Monoclinic Hf3Zn2CdGa6 from first principles

This crystal was built from HfZnGa2 (P4/mmm) by replacing 33.3% of the Zn by Cd in an ordered pattern.

Structure relaxed by r2SCAN in our DFT code. Relaxed separately: PBEsol (our DFT code), the machine-learned potential PET-OMat-S and N12 (VASP).

Computing times, on virtual CPUs of a shared Intel Xeon server
Method | k-points | One run
r2SCAN (our DFT code) | 6×6×5 | 3.5 min on 1 CPU
PBEsol (our DFT code) | 6×6×5 | 2.7 min on 1 CPU
N12 (VASP) | 6×6×5 | not given
r2SCAN+D3(BJ)-ATM (our DFT code) | 6×6×5 | 2.5 min on 1 CPU
HSE06 (our DFT code) | 6×6×5 | 2.9 min on 8 CPUs
PET-OMat-S | n/a | under 1 s on 1 CPU
One run is the wall time to compute the 12-atom cell from scratch, at fixed geometry with those k-points, plus any analysis of its bands, orbitals and charges, which differs between methods.

N12 is a nonseparable gradient functional of the Minnesota family, fitted to molecules and solids. The density of states is a broadened average over interpolated bands, and can be 20% or more from the value at the Fermi level itself.

The crystal is monoclinic, C2/m (No. 12), with a = 9.844 Å, b = 5.817 Å, c = 7.036 Å, β = 91.8°. Its sites are Cd 2c (0, 0, 1/2); Zn 4i (0.669, 0, 0.171); Ga 8j (0.418, 0.245, 0.162), 4f (1/4, 1/4, 1/2); Hf 4i (0.170, 0, 0.160), 2d (0, 1/2, 1/2).

At 0 K, r2SCAN finds no imaginary vibration at the zone centre. Its r2SCAN energy of mixing from HfZnGa2 and HfCdGa2 in the P4/mmm structure is +10 meV/atom.

Property | Method and value
Formation energy (eV/atom) | r2SCAN gives −0.364, PBEsol gives −0.383, PET-OMat-S gives −0.326, N12 gives −0.429
Volume per atom (Å³) | r2SCAN gives 16.78, PBEsol gives 16.50, PET-OMat-S gives 17.34, N12 gives 16.53
Bulk modulus (GPa) | PBEsol gives 112, PET-OMat-S gives 94
Density of states within 0.4 eV of E_F (states/eV per atom) | r2SCAN gives 0.27, PBEsol gives 0.29, N12 gives 0.29
Shear modulus (GPa) | PBEsol gives 64, PET-OMat-S gives 48
Debye temperature from elasticity (K) | PBEsol gives 328, PET-OMat-S gives 288

It has no band gap in r2SCAN, and the states at the Fermi level are mainly Hf d and Ga p. It has none in HSE06 either.